Relaxed structures: KNa2P

In KNa2P, every Na atom was replaced by Li, Rb or Cs. Each began in the structure of KNa2P, and the atoms and the lattice relaxed within its symmetry.

KNa2P (Fm-3m), relaxed in PBEsol+D3 (GPAW):
{"group": "Fm-3m", "cell": {"a": 7.065}, "sites": [["K", "4a", 0, 0, 0], ["Na", "8c", 0.25, 0.25, 0.25], ["P", "4b", 0, 0, 0.5]]}

KNa2P (Fm-3m), relaxed in optPBE-vdW (VASP):
{"group": "Fm-3m", "cell": {"a": 7.229}, "sites": [["K", "4a", 0, 0, 0], ["Na", "8c", 0.25, 0.25, 0.25], ["P", "4b", 0, 0, 0.5]]}

KNa2P (Fm-3m), relaxed in MN15 (VASP):
{"group": "Fm-3m", "cell": {"a": 7.25}, "sites": [["K", "4a", 0, 0, 0], ["Na", "8c", 0.25, 0.25, 0.25], ["P", "4b", 0, 0, 0.5]]}

KLi2P (Fm-3m), unstable to distortion according to a learned potential, relaxed in PBEsol+D3 (GPAW):
{"group": "Fm-3m", "cell": {"a": 6.521}, "sites": [["K", "4a", 0, 0, 0], ["Li", "8c", 0.25, 0.25, 0.25], ["P", "4b", 0, 0, 0.5]]}

KLi2P (Fm-3m), unstable to distortion according to a learned potential, relaxed in optPBE-vdW (VASP):
{"group": "Fm-3m", "cell": {"a": 6.667}, "sites": [["K", "4a", 0, 0, 0], ["Li", "8c", 0.25, 0.25, 0.25], ["P", "4b", 0, 0, 0.5]]}

KLi2P (Fm-3m), unstable to distortion according to a learned potential, relaxed in r2SCAN (GPAW):
{"group": "Fm-3m", "cell": {"a": 6.648}, "sites": [["K", "4a", 0, 0, 0], ["Li", "8c", 0.25, 0.25, 0.25], ["P", "4b", 0, 0, 0.5]]}

KLi2P (Fm-3m), unstable to distortion according to a learned potential, relaxed in MN15 (VASP):
{"group": "Fm-3m", "cell": {"a": 6.642}, "sites": [["K", "4a", 0, 0, 0], ["Li", "8c", 0.25, 0.25, 0.25], ["P", "4b", 0, 0, 0.5]]}

KLi2P (Fm-3m), unstable to distortion according to a learned potential, relaxed in HSE06 (VASP):
{"group": "Fm-3m", "cell": {"a": 6.634}, "sites": [["K", "4a", 0, 0, 0], ["Li", "8c", 0.25, 0.25, 0.25], ["P", "4b", 0, 0, 0.5]]}

KRb2P (Fm-3m), unstable to distortion according to a learned potential, relaxed in PBEsol+D3 (GPAW):
{"group": "Fm-3m", "cell": {"a": 8.023}, "sites": [["K", "4a", 0, 0, 0], ["P", "4b", 0, 0, 0.5], ["Rb", "8c", 0.25, 0.25, 0.25]]}

KRb2P (Fm-3m), unstable to distortion according to a learned potential, relaxed in optPBE-vdW (VASP):
{"group": "Fm-3m", "cell": {"a": 8.277}, "sites": [["K", "4a", 0, 0, 0], ["P", "4b", 0, 0, 0.5], ["Rb", "8c", 0.25, 0.25, 0.25]]}

KRb2P (Fm-3m), unstable to distortion according to a learned potential, relaxed in r2SCAN (GPAW):
{"group": "Fm-3m", "cell": {"a": 8.213}, "sites": [["K", "4a", 0, 0, 0], ["P", "4b", 0, 0, 0.5], ["Rb", "8c", 0.25, 0.25, 0.25]]}

KRb2P (Fm-3m), unstable to distortion according to a learned potential, relaxed in MN15 (VASP):
{"group": "Fm-3m", "cell": {"a": 8.291}, "sites": [["K", "4a", 0, 0, 0], ["P", "4b", 0, 0, 0.5], ["Rb", "8c", 0.25, 0.25, 0.25]]}

KRb2P (Fm-3m), unstable to distortion according to a learned potential, relaxed in HSE06 (VASP):
{"group": "Fm-3m", "cell": {"a": 8.265}, "sites": [["K", "4a", 0, 0, 0], ["P", "4b", 0, 0, 0.5], ["Rb", "8c", 0.25, 0.25, 0.25]]}

KCs2P (Fm-3m), unstable to distortion according to a learned potential, relaxed in PBEsol+D3 (GPAW):
{"group": "Fm-3m", "cell": {"a": 8.26}, "sites": [["Cs", "8c", 0.25, 0.25, 0.25], ["K", "4a", 0, 0, 0], ["P", "4b", 0, 0, 0.5]]}

KCs2P (Fm-3m), unstable to distortion according to a learned potential, relaxed in optPBE-vdW (VASP):
{"group": "Fm-3m", "cell": {"a": 8.587}, "sites": [["Cs", "8c", 0.25, 0.25, 0.25], ["K", "4a", 0, 0, 0], ["P", "4b", 0, 0, 0.5]]}

KCs2P (Fm-3m), unstable to distortion according to a learned potential, relaxed in r2SCAN (GPAW):
{"group": "Fm-3m", "cell": {"a": 8.523}, "sites": [["Cs", "8c", 0.25, 0.25, 0.25], ["K", "4a", 0, 0, 0], ["P", "4b", 0, 0, 0.5]]}

KCs2P (Fm-3m), unstable to distortion according to a learned potential, relaxed in MN15 (VASP):
{"group": "Fm-3m", "cell": {"a": 8.575}, "sites": [["Cs", "8c", 0.25, 0.25, 0.25], ["K", "4a", 0, 0, 0], ["P", "4b", 0, 0, 0.5]]}

KCs2P (Fm-3m), unstable to distortion according to a learned potential, relaxed in HSE06 (VASP):
{"group": "Fm-3m", "cell": {"a": 8.568}, "sites": [["Cs", "8c", 0.25, 0.25, 0.25], ["K", "4a", 0, 0, 0], ["P", "4b", 0, 0, 0.5]]}
